Relaxed structures: CuI

One point defect at a time was put into CuI: I vacancy; I interstitial; H interstitial. The perfect cell has 36 atoms. Its lattice was held, and the atoms relaxed.

A neutral I interstitial in CuI (P63mc), 36-atom cell, relaxed in PBEsol (Quantum ESPRESSO):
37
Lattice="-6.2708 3.6204 6.8897 6.2708 3.6204 6.8897 0 7.2409 -6.8897" pbc="T T T"
I 2.364 7.953 -3.583
I -0.151 4.677 -3.297
I -2.031 8.398 -3.266
Cu 2.024 8.497 -0.965
Cu -0.082 4.782 -0.724
Cu -2.186 8.219 -0.693
I -2.338 5.772 -0.009
I -4.285 9.519 0.012
I 1.973 6.1 0.073
I 4.129 9.613 0.142
I 0.044 2.369 0.206
I -0.245 9.344 0.538
Cu -1.423 7.483 1.736
Cu -4.332 9.197 2.496
Cu 2.145 6.051 2.65
Cu 0.21 2.026 2.729
Cu 4.14 9.657 2.695
I -0.355 5.602 3.045
Cu -0.266 9.414 3.089
I 4.176 4.746 3.543
I -4.117 4.783 3.586
I 2.079 8.445 3.592
I 0.027 11.934 3.62
I -2.43 8.351 3.939
I 1.113 3.376 4.731
Cu 0.091 5.588 5.591
Cu -4.209 4.744 6.114
Cu 4.243 4.798 6.128
Cu 1.754 8.159 6.077
Cu -0.136 11.947 6.154
Cu -2.246 8.316 6.516
I -2.035 5.846 7.015
I -0.107 9.564 7.086
I 2.146 5.924 7.161
Cu -1.998 5.938 9.582
Cu 0.045 9.498 9.646
Cu 2.104 5.986 9.739

A neutral H interstitial in CuI (P63mc), 36-atom cell, relaxed in PBEsol (Quantum ESPRESSO):
{"group": "R3m", "cell": {"a": 12.542, "c": 20.669}, "sites": [["Cu", "9b", 0.0704, 0.1408, 0.4479], ["Cu", "9b", 0.1071, 0.2142, 0.7956], ["Cu", "9b", 0.1079, 0.2159, 0.1208], ["Cu", "9b", 0.2175, 0.1088, 0.6317], ["Cu", "9b", 0.2218, 0.1109, 0.2885], ["Cu", "9b", 0.222, 0.4441, 0.621], ["H", "3a", 0, 0, 0.4148], ["I", "9b", 0.1077, 0.5538, 0.3372], ["I", "9b", 0.1109, 0.2217, 0.3316], ["I", "9b", 0.1111, 0.5555, 0.6645], ["I", "9b", 0.2146, 0.4292, 0.1749], ["I", "9b", 0.217, 0.4341, 0.4984], ["I", "9b", 0.2215, 0.4431, 0.8317]]}
